Relaxed structures: CaCo3Ga2

In CaCo3Ga2, one Ca atom in 6 was replaced by Ti or Sr. All runs used one cell of 36 atoms, in which the atoms and the lattice relaxed.

CaCo3Ga2 (P6/mmm), spin-polarized, relaxed in PBEsol:
{"group": "P6/mmm", "cell": {"a": 5.13, "c": 3.798}, "sites": [["Ca", "1a", 0, 0, 0], ["Co", "3g", 0, 0.5, 0.5], ["Ga", "2c", "1/3", "2/3", 0]]}

CaCo3Ga2 (P6/mmm), spin-polarized, relaxed in r2SCAN (doubtful):
{"group": "P6/mmm", "cell": {"a": 5.102, "c": 4.035}, "sites": [["Ca", "1a", 0, 0, 0], ["Co", "3g", 0, 0.5, 0.5], ["Ga", "2c", "1/3", "2/3", 0]]}

Ti substituting for Ca in CaCo3Ga2 (P6/mmm), 1 in 6, spin-polarized, relaxed in PBEsol:
{"group": "R3m", "cell": {"a": 8.79, "c": 22.948}, "sites": [["Ca", "3a", 0, 0, 0.1807], ["Ca", "3a", 0, 0, 0.3391], ["Ca", "3a", 0, 0, 0.4988], ["Ca", "3a", 0, 0, 0.6669], ["Ca", "3a", 0, 0, 0.8298], ["Co", "9b", 0.0091, 0.5045, 0.5806], ["Co", "9b", 0.0175, 0.5088, 0.7481], ["Co", "9b", 0.1677, 0.3353, 0.4133], ["Co", "9b", 0.1686, 0.3372, 0.5805], ["Co", "9b", 0.1689, 0.3378, 0.2494], ["Co", "9b", 0.1743, 0.3486, 0.7482], ["Ga", "18c", 0.0001, 0.324, 0.9979], ["Ga", "18c", 0.0015, 0.3344, 0.1638], ["Ti", "3a", 0, 0, 0.0367]]}

Ti substituting for Ca in CaCo3Ga2 (P6/mmm), 1 in 6, spin-polarized, relaxed in r2SCAN (doubtful):
{"group": "R3m", "cell": {"a": 8.753, "c": 24.323}, "sites": [["Ca", "3a", 0, 0, 0.1792], ["Ca", "3a", 0, 0, 0.3326], ["Ca", "3a", 0, 0, 0.4951], ["Ca", "3a", 0, 0, 0.663], ["Ca", "3a", 0, 0, 0.8292], ["Co", "9b", 0.0062, 0.5031, 0.5809], ["Co", "9b", 0.0108, 0.5054, 0.7493], ["Co", "9b", 0.1675, 0.3351, 0.4134], ["Co", "9b", 0.1679, 0.3359, 0.5807], ["Co", "9b", 0.1683, 0.3365, 0.2501], ["Co", "9b", 0.1714, 0.3429, 0.7491], ["Ga", "18c", 0.0002, 0.3335, 0.1649], ["Ga", "18c", 0.0182, 0.3515, 0.6647], ["Ti", "3a", 0, 0, 0.0355]]}

Sr substituting for Ca in CaCo3Ga2 (P6/mmm), 1 in 6, spin-polarized, relaxed in PBEsol:
{"group": "R-3m", "cell": {"a": 8.926, "c": 22.76}, "sites": [["Ca", "3b", 0, 0, 0.5], ["Ca", "6c", 0, 0, 0.1668], ["Ca", "6c", 0, 0, 0.3333], ["Co", "18h", 0.0001, 0.5, 0.0839], ["Co", "18h", 0.0046, 0.5023, 0.4166], ["Co", "18h", 0.0046, 0.5023, 0.25], ["Ga", "18f", 0, 0.3372, 0], ["Ga", "18g", 0, 0.334, 0.5], ["Sr", "3a", 0, 0, 0]]}

Sr substituting for Ca in CaCo3Ga2 (P6/mmm), 1 in 6, spin-polarized, relaxed in r2SCAN (doubtful):
{"group": "R-3m", "cell": {"a": 8.877, "c": 24.226}, "sites": [["Ca", "3b", 0, 0, 0.5], ["Ca", "6c", 0, 0, 0.1642], ["Ca", "6c", 0, 0, 0.3326], ["Co", "18h", 0.0002, 0.5001, 0.084], ["Co", "18h", 0.0086, 0.5043, 0.4168], ["Co", "18h", 0.0087, 0.5044, 0.2501], ["Ga", "18f", 0, 0.3395, 0], ["Ga", "18g", 0, 0.3331, 0.5], ["Sr", "3a", 0, 0, 0]]}
